Relaxed structures: Cs2Te3

A uniaxial stress strained Cs2Te3 along [100]. Positive strain is tensile. The atoms and the rest of the lattice relaxed, so that the only stress is the imposed one.

Cs2Te3 (Cmc21), -2% uniaxial strain along [100], relaxed in r2SCAN (VASP):
{"group": "Cmc2_1", "cell": {"a": 8.535, "b": 12.445, "c": 8.787}, "sites": [["Cs", "4a", 0, 0.092, 0.1306], ["Cs", "4a", 0, 0.4145, 0.3499], ["Te", "4a", 0, 0.2146, 0.6875], ["Te", "8b", 0.2478, 0.3346, 0.9965]]}

Cs2Te3 (Cmc21), -2% uniaxial strain along [100], relaxed in PBEsol (VASP):
{"group": "Cmc2_1", "cell": {"a": 8.178, "b": 12.268, "c": 8.433}, "sites": [["Cs", "4a", 0, 0.0846, 0.1324], ["Cs", "4a", 0, 0.4147, 0.3487], ["Te", "4a", 0, 0.2226, 0.6991], ["Te", "8b", 0.2376, 0.3286, 0.9904]]}

Cs2Te3 (Cmc21), -1% uniaxial strain along [100], relaxed in r2SCAN (VASP):
{"group": "Cmc2_1", "cell": {"a": 8.622, "b": 12.396, "c": 8.768}, "sites": [["Cs", "4a", 0, 0.0924, 0.1303], ["Cs", "4a", 0, 0.4158, 0.3491], ["Te", "4a", 0, 0.2151, 0.6879], ["Te", "8b", 0.25, 0.1657, 0.4969]]}

Cs2Te3 (Cmc21), -1% uniaxial strain along [100], relaxed in PBEsol (VASP):
{"group": "Cmc2_1", "cell": {"a": 8.261, "b": 12.231, "c": 8.401}, "sites": [["Cs", "4a", 0, 0.0847, 0.1322], ["Cs", "4a", 0, 0.416, 0.348], ["Te", "4a", 0, 0.2231, 0.6996], ["Te", "8b", 0.2395, 0.3281, 0.9906]]}

Cs2Te3 (Cmc21), +1% uniaxial strain along [100], relaxed in r2SCAN (VASP):
{"group": "Cmc2_1", "cell": {"a": 8.796, "b": 12.296, "c": 8.74}, "sites": [["Cs", "4a", 0, 0.0932, 0.1298], ["Cs", "4a", 0, 0.4184, 0.3473], ["Te", "4a", 0, 0.2161, 0.6883], ["Te", "8b", 0.2457, 0.1664, 0.4978]]}

Cs2Te3 (Cmc21), +1% uniaxial strain along [100], relaxed in PBEsol (VASP):
{"group": "Cmc2_1", "cell": {"a": 8.428, "b": 12.156, "c": 8.347}, "sites": [["Cs", "4a", 0, 0.0851, 0.1316], ["Cs", "4a", 0, 0.4182, 0.3467], ["Te", "4a", 0, 0.2238, 0.7003], ["Te", "8b", 0.2435, 0.3275, 0.9912]]}

Cs2Te3 (Cmc21), +2% uniaxial strain along [100], relaxed in r2SCAN (VASP):
{"group": "Cmc2_1", "cell": {"a": 8.883, "b": 12.245, "c": 8.728}, "sites": [["Cs", "4a", 0, 0.0936, 0.1295], ["Cs", "4a", 0, 0.4196, 0.3464], ["Te", "4a", 0, 0.2166, 0.6886], ["Te", "8b", 0.2435, 0.1666, 0.4983]]}

Cs2Te3 (Cmc21), +2% uniaxial strain along [100], relaxed in PBEsol (VASP):
{"group": "Cmc2_1", "cell": {"a": 8.511, "b": 12.116, "c": 8.325}, "sites": [["Cs", "4a", 0, 0.0854, 0.1315], ["Cs", "4a", 0, 0.4193, 0.3458], ["Te", "4a", 0, 0.2241, 0.7006], ["Te", "8b", 0.2456, 0.3272, 0.9916]]}

Cs2Te3 (Cmc21), +2% uniaxial strain along [100], other dimensions held, relaxed in r2SCAN (VASP):
{"group": "Cmc2_1", "cell": {"a": 8.883, "b": 12.346, "c": 8.754}, "sites": [["Cs", "4a", 0, 0.094, 0.1288], ["Cs", "4a", 0, 0.4179, 0.3477], ["Te", "4a", 0, 0.2151, 0.6877], ["Te", "8b", 0.2439, 0.1658, 0.4983]]}

Cs2Te3 (Cmc21), +2% uniaxial strain along [100], other dimensions held, relaxed in PBEsol (VASP):
{"group": "Cmc2_1", "cell": {"a": 8.511, "b": 12.194, "c": 8.371}, "sites": [["Cs", "4a", 0, 0.0858, 0.1318], ["Cs", "4a", 0, 0.4182, 0.3464], ["Te", "4a", 0, 0.2229, 0.699], ["Te", "8b", 0.2452, 0.3273, 0.9919]]}
